AuPdIn (F-43m)

AuPdIn was derived from AuAgIn (F-43m; itself made from AuIn2 by substitution) by replacing Ag by Pd.

How was it computed?
PBEsol: plane-wave DFT (GPAW), gave the structure
PET-OMAD-S: machine-learned potential, relaxed for itself

Computing times, on virtual CPUs of a shared server
Method | k-points | One run
PBEsol (GPAW) | 10×10×10 | 36 s on 2 CPUs
r2SCAN (GPAW) | 10×10×10 | 2 min on 2 CPUs
PET-OMAD-S | n/a | under 1 s on 1 CPU
One run is the wall time to compute the 3-atom cell from scratch, at fixed geometry with those k-points, plus any analysis of its bands, orbitals and charges, which differs between methods.

A machine-learned potential finds that this structure, once disturbed, distorts and gains at least 183 meV per atom. The plasma energy is the unscreened one, from the bands' slopes on the Fermi surface, which was sampled on a fine grid of its own, and not on the k-mesh. It is not the plasmon's energy, which is shifted by transitions between bands. Among metals that have been measured, Drude fits to optical data mostly come within 10% of such values for simple and noble metals. They are up to about 40% lower for transition metals and their compounds, and lower still for strongly correlated ones. Spin-orbit coupling can matter with Au: in tests on metals with 5d elements, it lowered the plasma energy by 5% typically and 17% at most. The product ρλ of resistivity and mean free path follows from the Fermi surface alone, which was sampled on a fine grid of its own, and not on the k-mesh. It assumes one mean free path λ for all electrons, and gives neither ρ nor λ by itself. The smaller it is, the less resistivity a thin film's or wire's surfaces add. As a guide to real films it is rough: among metals that have been measured, fits to resistivity against thickness match it for some, and are larger for most, at times tenfold. Spin-orbit coupling can matter with Au: in tests on W and Pt, it raised ρλ by 10 to 25%.

Where are the atoms?
The crystal is cubic (F-43m). Its primitive cell in JSON:
{"lattice_angstrom": [[0.0, 3.1286, 3.1286], [3.1286, 0.0, 3.1286], [3.1286, 3.1286, 0.0]], "species": ["Pd", "In", "Au"], "fractional": [[0.25, 0.25, 0.25], [0.75, 0.75, 0.75], [0.0, 0.0, 0.0]]}

What does the calculation predict?
Method | Formation energy (eV/atom) | Volume per atom (Å³) | Drude plasma energy (mean over directions), in eV | Resistivity times mean free path, ρλ (mean over directions), in 10⁻¹⁶ Ω m²
PBEsol | −0.118 | 20.42 | 7.47 | 8.74
PET-OMAD-S | −0.114 | 20.26 | n/a | n/a

It has no band gap in PBEsol. RPBE in the program Quantum ESPRESSO disagrees on the volume per atom, giving 22.15 Å³.

What is known of its stability?
At 0 K, local-orbital PBEsol in the program SIESTA finds no imaginary vibration at the zone centre, though PET-OMAD-S finds it unstable against strain.